Relaxed structures: CaTlSbCl6

In CaTlSbCl6, a fraction x of the Cl atoms was replaced by Br. Every composition used one cell of 9 atoms with 6 of these sites, and the atoms and the lattice relaxed.

CaTlSbCl6 (P312), relaxed in r2SCAN+SOC:
{"group": "P312", "cell": {"a": 7.055, "c": 6.802}, "sites": [["Ca", "1d", "1/3", "2/3", 0.5], ["Cl", "6l", 0.3724, 0.0078, 0.7236], ["Sb", "1f", "2/3", "1/3", 0.5], ["Tl", "1a", 0, 0, 0]]}

CaTlSbBr2Cl4 (C2), relaxed in PBEsol:
{"group": "C2", "cell": {"a": 7.118, "b": 12.201, "c": 6.843, "beta": 91.63}, "sites": [["Br", "4c", 0.1958, 0.8174, 0.7499], ["Ca", "2b", 0, 0.6621, 0.5], ["Cl", "4c", 0.1436, 0.4938, 0.7159], ["Cl", "4c", 0.1878, 0.1844, 0.7143], ["Sb", "2b", 0, 0.3319, 0.5], ["Tl", "2a", 0, 0.0147, 0]]}

CaTlSbBr3Cl3 (P1), relaxed in PBEsol:
9
Lattice="7.126 -0.0234 0.0022 -3.5833 6.201 0.0302 0.0021 0.0356 6.8585" pbc="T T T"
Br 1.323 2.189 1.818
Br 4.854 3.916 1.78
Cl 4.55 0.049 2.025
Sb 3.582 2.068 3.447
Ca 0.035 4.149 3.496
Cl 5.776 2.311 4.95
Cl 2.323 3.896 4.919
Br 2.654 0.054 5.175
Tl 3.336 6.21 6.817

CaTlSbBr3Cl3 (P1), relaxed in r2SCAN+SOC:
9
Lattice="7.1745 -0.0266 -0.0097 -3.6103 6.2798 0.0384 -0.0094 0.0381 6.9358" pbc="T T T"
Br 1.317 2.204 1.848
Br 4.858 3.972 1.808
Cl 4.6 0.055 2.064
Sb 3.6 2.09 3.481
Ca 0.03 4.207 3.524
Cl 5.8 2.365 4.99
Cl 2.331 3.911 4.966
Br 2.697 0.056 5.231
Tl 3.325 6.289 6.862

CaTlSbBr5Cl (P1), relaxed in PBEsol:
9
Lattice="7.2931 -0.0119 0.1153 -3.6568 6.2362 -0.0402 0.1137 0.0198 6.9663" pbc="T T T"
Tl 7.194 -0.006 0.203
Br -2.236 3.91 1.765
Br 1.474 2.256 1.852
Cl 4.648 0.051 2.065
Sb 3.711 2.073 3.541
Ca 0.073 4.188 3.451
Br 2.418 3.986 5.108
Br 2.685 0.042 5.168
Br 5.981 2.228 5.168

CaTlSbBr6 (P312), relaxed in r2SCAN+SOC:
{"group": "P312", "cell": {"a": 7.382, "c": 7.098}, "sites": [["Br", "6l", 0.3701, 0.008, 0.7303], ["Ca", "1d", "1/3", "2/3", 0.5], ["Sb", "1f", "2/3", "1/3", 0.5], ["Tl", "1a", 0, 0, 0]]}
